Relaxed structures: In2Ga3N5

One point defect at a time was put into In2Ga3N5: Ga interstitial; Cu interstitial. The perfect cell has 50 atoms. Its lattice was held, and the atoms relaxed.

In2Ga3N5 (I-4m2), relaxed in r2SCAN+D3(BJ):
{"group": "I-4m2", "cell": {"a": 3.296, "c": 23.615}, "sites": [["Ga", "2b", 0, 0, 0.5], ["Ga", "4e", 0, 0, 0.2954], ["In", "4e", 0, 0, 0.1024], ["N", "2d", 0, 0.5, 0.75], ["N", "4f", 0, 0.5, 0.1597], ["N", "4f", 0, 0.5, 0.545]]}

A neutral Ga interstitial in In2Ga3N5 (I-4m2), 50-atom cell, relaxed in r2SCAN:
51
Lattice="-3.3065 -6.6131 0 6.6131 -3.3065 0 1.6533 -4.9598 11.8405" pbc="T T T"
Ga 1.847 -7.876 0.055
Ga 3.864 -3.384 0.317
N 1.871 -3.295 1.004
N 5.031 -6.807 1.071
N -1.669 -6.69 1.094
N 1.714 -6.312 1.105
N 1.528 -8.992 1.636
In 0.053 -6.678 2.418
In 3.362 -6.619 2.44
In 0.084 -3.355 2.405
In 3.275 -9.881 2.457
In 3.228 -3.228 2.845
N 6.618 -4.983 3.747
N 3.354 -8.244 3.835
N 0.023 -4.991 3.767
N 3.329 -5.029 3.852
N -0.042 -8.129 3.984
Ga 1.699 -8.252 4.885
Ga 4.987 -8.283 4.851
Ga -1.708 -8.236 4.922
Ga 1.634 -5.01 4.866
Ga 5.001 -5.015 4.863
N 1.662 -9.955 5.891
N 1.67 -6.621 5.947
N 4.976 -6.648 5.926
N 1.652 -3.34 5.903
N 4.942 -9.908 5.965
Ga 0.01 -9.98 6.956
Ga 3.286 -9.951 6.981
Ga 0.01 -6.655 6.975
Ga 6.619 -6.675 6.962
Ga 3.318 -6.625 6.985
N 3.265 -11.642 7.985
N 0.015 -8.324 7.986
N 3.288 -8.289 8.004
N 6.653 -8.31 8.033
N 3.304 -4.997 8.073
In 4.947 -11.728 9.258
In 1.649 -8.373 9.332
In 4.96 -8.343 9.276
In 1.672 -11.687 9.388
In 1.642 -5.033 9.434
N 4.828 -10.074 10.524
N 1.62 -10.011 10.71
N 1.697 -6.753 10.714
N 4.995 -13.266 10.776
N 5.066 -6.761 10.867
Ga 6.626 -10.272 11.695
Ga 3.264 -9.88 11.704
Ga 0.03 -10.055 11.826
Ga 3.28 -6.598 11.825

A neutral Ga interstitial in In2Ga3N5 (I-4m2), 50-atom cell, relaxed in PBEsol:
51
Lattice="-3.3041 -6.6082 0 6.6082 -3.3041 0 1.652 -4.9561 11.8215" pbc="T T T"
Ga 1.847 -7.864 0.046
Ga 3.867 -3.374 0.322
N 1.862 -3.287 1.007
N 5.026 -6.797 1.072
N -1.668 -6.681 1.096
N 1.712 -6.304 1.105
N 1.529 -8.97 1.646
In 3.271 -9.877 2.45
In 0.053 -6.676 2.411
In 3.357 -6.618 2.434
In 0.083 -3.353 2.401
In 3.22 -3.228 2.842
N 6.613 -4.98 3.737
N 3.352 -8.241 3.824
N 0.023 -4.99 3.756
N 3.326 -5.03 3.843
N -0.044 -8.122 3.976
Ga 4.984 -8.28 4.84
Ga -1.711 -8.232 4.914
Ga 1.699 -8.249 4.872
Ga 1.632 -5.009 4.855
Ga 4.997 -5.012 4.853
N 1.661 -9.949 5.881
N 1.669 -6.62 5.938
N 4.971 -6.646 5.915
N 1.651 -3.34 5.894
N 4.938 -9.901 5.956
Ga 0.01 -9.976 6.946
Ga 3.284 -9.943 6.973
Ga 0.01 -6.652 6.966
Ga 6.612 -6.674 6.952
Ga 3.317 -6.622 6.977
N 3.259 -11.636 7.972
N 0.017 -8.32 7.975
N 3.288 -8.284 7.999
N 6.647 -8.306 8.024
N 3.301 -4.994 8.064
In 4.941 -11.725 9.237
In 1.648 -8.364 9.32
In 4.959 -8.338 9.27
In 1.671 -11.675 9.374
In 1.64 -5.029 9.419
N 4.84 -10.077 10.51
N 1.624 -10.001 10.692
N 1.691 -6.744 10.697
N 4.995 -13.257 10.754
N 5.058 -6.747 10.847
Ga 6.614 -10.267 11.668
Ga 3.27 -9.866 11.685
Ga 0.033 -10.045 11.807
Ga 3.275 -6.589 11.806

A neutral Ga interstitial in In2Ga3N5 (I-4m2), 50-atom cell, relaxed in r2SCAN+D3(BJ):
51
Lattice="-3.2963 -6.5926 0 6.5926 -3.2963 0 1.6482 -4.9445 11.8074" pbc="T T T"
Ga 1.841 -7.846 0.053
Ga 3.855 -3.371 0.319
N 1.865 -3.282 1.003
N 5.017 -6.787 1.068
N -1.664 -6.67 1.093
N 1.709 -6.286 1.102
N 1.52 -8.953 1.637
In 3.262 -9.853 2.448
In 0.055 -6.662 2.41
In 3.352 -6.601 2.433
In 0.086 -3.346 2.396
In 3.215 -3.22 2.84
N 6.597 -4.969 3.735
N 3.344 -8.22 3.825
N 0.023 -4.977 3.755
N 3.319 -5.017 3.842
N -0.043 -8.103 3.977
Ga 4.972 -8.259 4.837
Ga 4.986 -5.001 4.849
Ga -1.706 -8.211 4.909
Ga 1.695 -8.228 4.871
Ga 1.629 -4.996 4.852
N 1.657 -9.925 5.874
N 4.926 -9.877 5.949
N 1.665 -6.602 5.931
N 4.961 -6.629 5.909
N 1.647 -3.331 5.885
Ga 0.009 -9.951 6.934
Ga 6.599 -6.655 6.942
Ga 3.275 -9.92 6.962
Ga 0.01 -6.635 6.955
Ga 3.308 -6.604 6.965
N 3.254 -11.606 7.962
N 0.015 -8.299 7.961
N 3.278 -8.262 7.982
N 6.634 -8.285 8.01
N 3.293 -4.981 8.05
In 4.932 -11.694 9.231
In 1.643 -8.347 9.305
In 4.945 -8.316 9.25
In 1.666 -11.653 9.362
In 1.637 -5.018 9.408
N 4.818 -10.043 10.496
N 4.979 -13.226 10.746
N 1.615 -9.981 10.679
N 1.691 -6.733 10.685
N 5.052 -6.738 10.837
Ga 6.604 -10.24 11.663
Ga 3.255 -9.844 11.669
Ga 0.03 -10.025 11.793
Ga 3.27 -6.576 11.791

A neutral Cu interstitial in In2Ga3N5 (I-4m2), 50-atom cell, relaxed in r2SCAN:
{"group": "I-4", "cell": {"a": 7.394, "c": 23.681}, "sites": [["Cu", "2a", 0, 0, 0], ["Ga", "2b", 0, 0, 0.5], ["Ga", "4e", 0, 0, 0.2947], ["Ga", "8g", 0.1006, 0.3008, 0.7944], ["Ga", "8g", 0.1007, 0.3016, 0.2053], ["Ga", "8g", 0.1069, 0.3141, 0.9998], ["In", "4e", 0, 0, 0.1079], ["In", "8g", 0.0977, 0.2982, 0.6048], ["In", "8g", 0.1009, 0.2997, 0.3968], ["N", "2c", 0, 0.5, 0.25], ["N", "4f", 0, 0.5, 0.0463], ["N", "4f", 0, 0.5, 0.661], ["N", "8g", 0.0974, 0.8031, 0.546], ["N", "8g", 0.0982, 0.7996, 0.3394], ["N", "8g", 0.0998, 0.8004, 0.7503], ["N", "8g", 0.1016, 0.7968, 0.1614], ["N", "8g", 0.1024, 0.7926, 0.9535]]}

A neutral Cu interstitial in In2Ga3N5 (I-4m2), 50-atom cell, relaxed in PBEsol:
{"group": "I-4", "cell": {"a": 7.388, "c": 23.643}, "sites": [["Cu", "2a", 0, 0, 0], ["Ga", "2b", 0, 0, 0.5], ["Ga", "4e", 0, 0, 0.2948], ["Ga", "8g", 0.1006, 0.3008, 0.7945], ["Ga", "8g", 0.1007, 0.3016, 0.2052], ["Ga", "8g", 0.1069, 0.3141, 0.9998], ["In", "4e", 0, 0, 0.1079], ["In", "8g", 0.0979, 0.2982, 0.6047], ["In", "8g", 0.101, 0.2996, 0.3969], ["N", "2c", 0, 0.5, 0.25], ["N", "4f", 0, 0.5, 0.0465], ["N", "4f", 0, 0.5, 0.6609], ["N", "8g", 0.0971, 0.8031, 0.5461], ["N", "8g", 0.0981, 0.7995, 0.3396], ["N", "8g", 0.0998, 0.8005, 0.7503], ["N", "8g", 0.1017, 0.7967, 0.1612], ["N", "8g", 0.1024, 0.7927, 0.9536]]}

A neutral Cu interstitial in In2Ga3N5 (I-4m2), 50-atom cell, relaxed in r2SCAN+D3(BJ):
{"group": "I-4", "cell": {"a": 7.371, "c": 23.615}, "sites": [["Cu", "2a", 0, 0, 0], ["Ga", "2b", 0, 0, 0.5], ["Ga", "4e", 0, 0, 0.2947], ["Ga", "8g", 0.1006, 0.3008, 0.7944], ["Ga", "8g", 0.1007, 0.3016, 0.2053], ["Ga", "8g", 0.107, 0.3141, 0.9998], ["In", "4e", 0, 0, 0.1079], ["In", "8g", 0.0975, 0.2981, 0.6048], ["In", "8g", 0.1009, 0.2997, 0.3968], ["N", "2c", 0, 0.5, 0.25], ["N", "4f", 0, 0.5, 0.0463], ["N", "4f", 0, 0.5, 0.6611], ["N", "8g", 0.0974, 0.8031, 0.546], ["N", "8g", 0.0981, 0.7996, 0.3394], ["N", "8g", 0.0998, 0.8005, 0.7503], ["N", "8g", 0.1016, 0.7968, 0.1614], ["N", "8g", 0.1025, 0.7924, 0.9535]]}
